LaScB2S6 (R-3)

This crystal was derived from LuScB2S6 (R-3; itself made from LuBO3 by substitution) by replacing Lu by La.

The geometry is from r2SCAN (VASP, 520 eV cutoff) under symmetry constraints. Single-point runs followed with the hybrid HSE06 (VASP). Values from PBEsol (VASP) follow a separate relaxation.

Computing times, on virtual CPUs of a shared Intel Xeon server
Method | k-points | One run
r2SCAN (VASP) | 5×5×5 | 5.2 min on 2 CPUs
PBEsol (VASP) | 5×5×5 | 3.5 min on 1 CPU
revTPSS (VASP) | 5×5×5 | 2.1 min on 8 CPUs
HSE06 (VASP) | 3×3×3 | 7.9 min on 4 CPUs
One run is the wall time to compute the 10-atom cell from scratch, at fixed geometry with those k-points, plus any analysis of its bands, orbitals and charges, which differs between methods.

A machine-learned potential finds that this structure, once disturbed, distorts and gains at least 36 meV per atom. The formation energy's elemental references include the S8 molecule.

The crystal is trigonal (R-3). Its primitive cell in POSCAR format:
LaScB2S6
1.0
3.0732 1.7743 6.7367
-3.0732 1.7743 6.7367
0 -3.5487 6.7367
B S Sc La
2 6 1 1
Direct
0.7585 0.7585 0.7585
0.2415 0.2415 0.2415
0.0634 0.4752 0.7294
0.4752 0.7294 0.0634
0.2706 0.9366 0.5248
0.9366 0.5248 0.2706
0.5248 0.2706 0.9366
0.7294 0.0634 0.4752
0.5 0.5 0.5
0 0 0

La has 6 S at 2.92 Å; Sc has 6 S at 2.59 Å; B has 3 S at 1.81 Å.

At 0 K, the machine-learned potential PET-OMat-S+D3(BJ) finds it unstable, with imaginary vibration at the zone centre (down to 61i cm⁻¹).

Property | Method and value
Band gap (eV) | r2SCAN gives 2.30, HSE06 gives 3.02, PBEsol gives 1.88
Formation energy (eV/atom) | r2SCAN gives −1.361, PBEsol gives −1.150
Volume per atom (Å³) | r2SCAN gives 22.04, PBEsol gives 21.45
Harmonic-mean electron mass (m_e) | r2SCAN gives 1.058, PBEsol gives 0.973
Harmonic-mean hole mass (m_e) | r2SCAN gives 0.72, PBEsol gives 0.66

In r2SCAN the gap is indirect; the valence edge is mainly S p; the conduction edge is mainly Sc d.